Tetragonal GaInB2N4 from first principles

GaInB2N4 was built from ScInAl2N4 (P4/mmm; itself made from ScN by substitution) by replacing Sc by Ga, then replacing Al by B.

Structure relaxed by PBEsol in the program Quantum ESPRESSO. Relaxed separately: the machine-learned potential PET-MAD-S 1.6.

Computing times, on virtual CPUs of a shared server
Method | k-points | One run
PBEsol (Quantum ESPRESSO) | 13×13×5 | 93 s on 4 CPUs
r2SCAN (VASP) | 13×13×5 | not given
PET-MAD-S 1.6 | n/a | under 1 s on 1 CPU
One run is the wall time to compute the 8-atom cell from scratch, at fixed geometry with those k-points, plus any analysis of its bands, orbitals and charges, which differs between methods.

A machine-learned potential finds that this structure, once disturbed, distorts and gains at least 1284 meV per atom. The density of states is a broadened average over interpolated bands, and can be 20% or more from the value at the Fermi level itself.

{"space_group": "P4/mmm (No. 123)", "abc_angstrom": [2.968, 2.968, 8.213], "angles": [90, 90, 90], "sites": [["N", "1b", 0, 0, 0.5], ["N", "2h", 0.5, 0.5, 0.226], ["N", "1a", 0, 0, 0], ["B", "2g", 0, 0, 0.1969], ["Ga", "1c", 0.5, 0.5, 0], ["In", "1d", 0.5, 0.5, 0.5]]}

Property | Method and value
Formation energy (eV/atom) | PBEsol gives 0.787, PET-MAD-S 1.6 gives 0.807
Volume per atom (Å³) | PBEsol gives 9.04, PET-MAD-S 1.6 gives 9.24
Density of states at E_F (states/eV per atom) | PBEsol gives 0.09

It has no band gap in PBEsol.

At 0 K, PET-MAD-S 1.6 finds it unstable, with imaginary vibration at the zone centre (down to 705i cm⁻¹). In PBEsol it is unstable against its elements.